Relaxed structures: WTiSi2

In WTiSi2, every Ti atom was replaced by Hf or Ta. Each began in the structure of WTiSi2, and the atoms and the lattice relaxed within its symmetry.

WTiSi2 (P-6m2), relaxed in PBEsol (our DFT code):
{"group": "P-6m2", "cell": {"a": 2.926, "c": 7.856}, "sites": [["Si", "2h", "1/3", "2/3", 0.2453], ["Ti", "1f", "2/3", "1/3", 0.5], ["W", "1e", "2/3", "1/3", 0]]}

WTiSi2 (P-6m2), relaxed in LDA (SIESTA):
{"group": "P-6m2", "cell": {"a": 2.911, "c": 7.812}, "sites": [["Si", "2h", "1/3", "2/3", 0.2458], ["Ti", "1f", "2/3", "1/3", 0.5], ["W", "1e", "2/3", "1/3", 0]]}

WHfSi2 (P-6m2), relaxed in r2SCAN (our DFT code):
{"group": "P-6m2", "cell": {"a": 3.092, "c": 7.855}, "sites": [["Hf", "1f", "2/3", "1/3", 0.5], ["Si", "2h", "1/3", "2/3", 0.2309], ["W", "1e", "2/3", "1/3", 0]]}

WTaSi2 (P-6m2), relaxed in PBEsol (our DFT code):
{"group": "P-6m2", "cell": {"a": 3.053, "c": 7.507}, "sites": [["Si", "2h", "1/3", "2/3", 0.2405], ["Ta", "1f", "2/3", "1/3", 0.5], ["W", "1e", "2/3", "1/3", 0]]}

WHfSi2 (P-6m2), held on the lattice of WTiSi2, relaxed in PBE (VASP):
{"group": "P-6m2", "cell": {"a": 2.966, "c": 7.871}, "sites": [["Hf", "1f", "2/3", "1/3", 0.5], ["Si", "2h", "1/3", "2/3", 0.235], ["W", "1e", "2/3", "1/3", 0]]}

WHfSi2 (P-6m2), held on the lattice of WTiSi2, relaxed in r2SCAN (our DFT code):
{"group": "P-6m2", "cell": {"a": 2.959, "c": 7.809}, "sites": [["Hf", "1f", "2/3", "1/3", 0.5], ["Si", "2h", "1/3", "2/3", 0.2345], ["W", "1e", "2/3", "1/3", 0]]}
